Relaxed structures: Mg3Sc4Cu

One point defect at a time was put into Mg3Sc4Cu: Mg vacancy (12-fold site); Mg-on-Sc antisite (13-fold site). The perfect cell has 32 atoms. Its lattice was held, and the atoms relaxed.

A neutral Mg vacancy (12-fold site) in Mg3Sc4Cu (P4/mmm), 32-atom cell, relaxed in r2SCAN:
{"group": "I4/mmm", "cell": {"a": 6.632, "c": 31.691}, "sites": [["Cu", "4d", 0, 0.5, 0.25], ["Cu", "4e", 0, 0, 0.2496], ["Mg", "2a", 0, 0, 0], ["Mg", "4c", 0, 0.5, 0], ["Mg", "4e", 0, 0, 0.1306], ["Mg", "4e", 0, 0, 0.3686], ["Mg", "8g", 0, 0.5, 0.1311], ["Sc", "16m", 0.2463, 0.2463, 0.4365], ["Sc", "16m", 0.2497, 0.2497, 0.2014]]}

A neutral Mg vacancy (12-fold site) in Mg3Sc4Cu (P4/mmm), 32-atom cell, relaxed in PBEsol:
{"group": "I4/mmm", "cell": {"a": 6.577, "c": 31.349}, "sites": [["Cu", "4d", 0, 0.5, 0.25], ["Cu", "4e", 0, 0, 0.2499], ["Mg", "2a", 0, 0, 0], ["Mg", "4c", 0, 0.5, 0], ["Mg", "4e", 0, 0, 0.13], ["Mg", "4e", 0, 0, 0.3687], ["Mg", "8g", 0, 0.5, 0.1307], ["Sc", "16m", 0.246, 0.246, 0.4371], ["Sc", "16m", 0.2494, 0.2494, 0.2012]]}

A neutral Mg-on-Sc antisite (13-fold site) in Mg3Sc4Cu (P4/mmm), 32-atom cell, relaxed in r2SCAN:
{"group": "I4mm", "cell": {"a": 6.632, "c": 31.691}, "sites": [["Cu", "8c", 0.2375, 0.2375, 0.7504], ["Mg", "2a", 0, 0, 0.2004], ["Mg", "8c", 0.2468, 0.2468, 0.3664], ["Mg", "8c", 0.2478, 0.2478, 0.1338], ["Mg", "8c", 0.2491, 0.2491, 0], ["Sc", "2a", 0, 0, 0.0672], ["Sc", "2a", 0, 0, 0.2951], ["Sc", "2a", 0, 0, 0.4338], ["Sc", "2a", 0, 0, 0.5674], ["Sc", "2a", 0, 0, 0.6998], ["Sc", "2a", 0, 0, 0.7984], ["Sc", "2a", 0, 0, 0.9314], ["Sc", "4b", 0, 0.5, 0.0674], ["Sc", "4b", 0, 0.5, 0.2026], ["Sc", "4b", 0, 0.5, 0.2991], ["Sc", "4b", 0, 0.5, 0.4329]]}

A neutral Mg-on-Sc antisite (13-fold site) in Mg3Sc4Cu (P4/mmm), 32-atom cell, relaxed in PBEsol:
{"group": "I4mm", "cell": {"a": 6.577, "c": 31.349}, "sites": [["Cu", "8c", 0.238, 0.238, 0.7506], ["Mg", "2a", 0, 0, 0.2004], ["Mg", "8c", 0.2471, 0.2471, 0.3667], ["Mg", "8c", 0.2484, 0.2484, 0.1334], ["Mg", "8c", 0.249, 0.249, 0.9999], ["Sc", "2a", 0, 0, 0.067], ["Sc", "2a", 0, 0, 0.2953], ["Sc", "2a", 0, 0, 0.4338], ["Sc", "2a", 0, 0, 0.567], ["Sc", "2a", 0, 0, 0.6998], ["Sc", "2a", 0, 0, 0.7986], ["Sc", "2a", 0, 0, 0.9317], ["Sc", "4b", 0, 0.5, 0.067], ["Sc", "4b", 0, 0.5, 0.2025], ["Sc", "4b", 0, 0.5, 0.2993], ["Sc", "4b", 0, 0.5, 0.4332]]}
